Relaxed structures: Sr3Ga2As4

In Sr3Ga2As4, a fraction x of the Ga atoms was replaced by Al. Every composition used one cell of 18 atoms with 4 of these sites, and the atoms and the lattice relaxed.

Sr6AlGa3As8 (P1), relaxed in PBEsol (VASP):
18
Lattice="0.0625 -5.2242 6.7282 0.0466 5.2257 6.7295 -6.7633 0.0103 0.0123" pbc="T T T"
As -2.907 -0.867 2.134
As -6.244 0.912 2.1
Ga -0.546 -1.257 2.734
Al -3.907 1.306 2.769
Sr -3.581 -1.337 5.095
Sr -0.206 1.313 5.055
As -0.124 -1.834 5.163
As -3.512 1.822 5.19
Sr -1.618 -4.195 6.73
Sr -5.018 4.183 6.737
As -3.15 -1.816 8.287
As -6.534 1.844 8.296
Sr -6.474 -1.307 8.395
Sr -3.063 1.349 8.397
Ga -2.736 -1.271 10.715
Ga -6.117 1.273 10.719
As -0.384 -0.905 11.356
As -3.766 0.893 11.359

Sr6AlGa3As8 (P1), relaxed in r2SCAN (VASP):
18
Lattice="0.0385 -5.2576 6.7789 0.0215 5.2579 6.7793 -6.8405 0.0109 0.0377" pbc="T T T"
As -6.303 0.9 2.148
As -2.926 -0.851 2.168
Ga -0.559 -1.26 2.756
Al -3.964 1.307 2.8
Sr -3.648 -1.354 5.143
Sr -0.236 1.331 5.089
As -0.133 -1.852 5.183
As -3.566 1.839 5.216
Sr -1.659 -4.216 6.786
Sr -5.101 4.204 6.807
As -3.227 -1.84 8.383
As -6.651 1.861 8.402
Sr -6.57 -1.324 8.486
Sr -3.122 1.366 8.474
Ga -2.809 -1.274 10.809
Ga -6.229 1.275 10.825
As -0.45 -0.893 11.436
As -3.87 0.88 11.451

Sr3AlGaAs4 (C2), relaxed in PBEsol (VASP):
{"group": "C2", "cell": {"a": 13.464, "b": 10.439, "c": 6.764, "beta": 90.17}, "sites": [["Al", "4c", 0.2058, 0.1241, 0.3307], ["As", "4c", 0.1144, 0.6743, 0.7247], ["As", "4c", 0.1158, 0.3249, 0.2253], ["As", "4c", 0.1559, 0.0851, 0.6756], ["As", "4c", 0.1586, 0.9158, 0.1822], ["Ga", "4c", 0.2035, 0.8786, 0.8335], ["Sr", "2a", 0, 0.0964, 0], ["Sr", "2b", 0, 0.8989, 0.5], ["Sr", "4c", 0.1213, 0.372, 0.7163], ["Sr", "4c", 0.1245, 0.6276, 0.2111]]}

Sr3AlGaAs4 (C2), relaxed in r2SCAN (VASP):
{"group": "C2", "cell": {"a": 13.561, "b": 10.501, "c": 6.842, "beta": 90.26}, "sites": [["Al", "4c", 0.2055, 0.8766, 0.1692], ["As", "4c", 0.1163, 0.3251, 0.774], ["As", "4c", 0.1173, 0.6762, 0.2728], ["As", "4c", 0.1566, 0.9165, 0.8274], ["As", "4c", 0.1592, 0.0822, 0.321], ["Ga", "4c", 0.2035, 0.1209, 0.6671], ["Sr", "2a", 0, 0.1015, 0], ["Sr", "2b", 0, 0.903, 0.5], ["Sr", "4c", 0.1215, 0.6288, 0.7849], ["Sr", "4c", 0.1247, 0.3715, 0.2901]]}

Sr6Al3GaAs8 (P1), relaxed in PBEsol (VASP):
18
Lattice="0.026 -5.2183 6.7333 0.0386 5.213 6.729 -6.7697 -0.0082 0.0348" pbc="T T T"
As -2.888 -0.885 2.142
As -6.272 0.858 2.16
Al -0.538 -1.295 2.758
Al -3.923 1.28 2.779
Sr -3.603 -1.334 5.103
Sr -0.248 1.348 5.076
As -0.151 -1.82 5.181
As -3.536 1.818 5.202
Sr -1.659 -4.207 6.74
Sr -5.028 4.169 6.755
As -3.178 -1.84 8.301
As -6.559 1.807 8.303
Sr -6.482 -1.363 8.4
Sr -3.092 1.318 8.417
Ga -2.771 -1.273 10.731
Al -6.175 1.29 10.722
As -0.407 -0.873 11.324
As -3.835 0.883 11.38

Sr6Al3GaAs8 (P1), relaxed in r2SCAN (VASP):
18
Lattice="-0.0014 -5.2464 6.7796 0.0129 5.2428 6.7766 -6.8481 -0.0092 0.0621" pbc="T T T"
As -2.907 -0.87 2.177
As -6.331 0.84 2.21
Al -0.555 -1.295 2.778
Al -3.98 1.278 2.812
Sr -0.278 1.366 5.111
As -0.163 -1.84 5.193
Sr -3.673 -1.349 5.151
As -3.586 1.834 5.228
Sr -1.706 -4.224 6.793
Sr -5.11 4.187 6.822
As -3.263 -1.862 8.393
As -6.678 1.829 8.414
Sr -6.583 -1.379 8.487
Sr -3.152 1.334 8.491
Ga -2.849 -1.273 10.819
Al -6.289 1.292 10.825
As -0.478 -0.855 11.396
As -3.946 0.872 11.465

Sr3Al2As4 (C2/c), relaxed in HSE06 (VASP):
{"group": "C2/c", "cell": {"a": 13.552, "b": 10.474, "c": 6.837, "beta": 90.56}, "sites": [["Al", "8f", 0.205, 0.123, 0.9191], ["As", "8f", 0.1168, 0.324, 0.0238], ["As", "8f", 0.159, 0.0816, 0.5752], ["Sr", "4e", 0, 0.0984, 0.25], ["Sr", "8f", 0.1229, 0.3704, 0.5389]]}

Sr3Al2As4 (C2/c), relaxed in PBEsol (VASP):
{"group": "C2/c", "cell": {"a": 13.461, "b": 10.423, "c": 6.775, "beta": 90.2}, "sites": [["Al", "8f", 0.2051, 0.1239, 0.919], ["As", "8f", 0.1148, 0.3251, 0.0258], ["As", "8f", 0.1584, 0.0835, 0.5722], ["Sr", "4e", 0, 0.0979, 0.25], ["Sr", "8f", 0.1225, 0.3711, 0.5384]]}
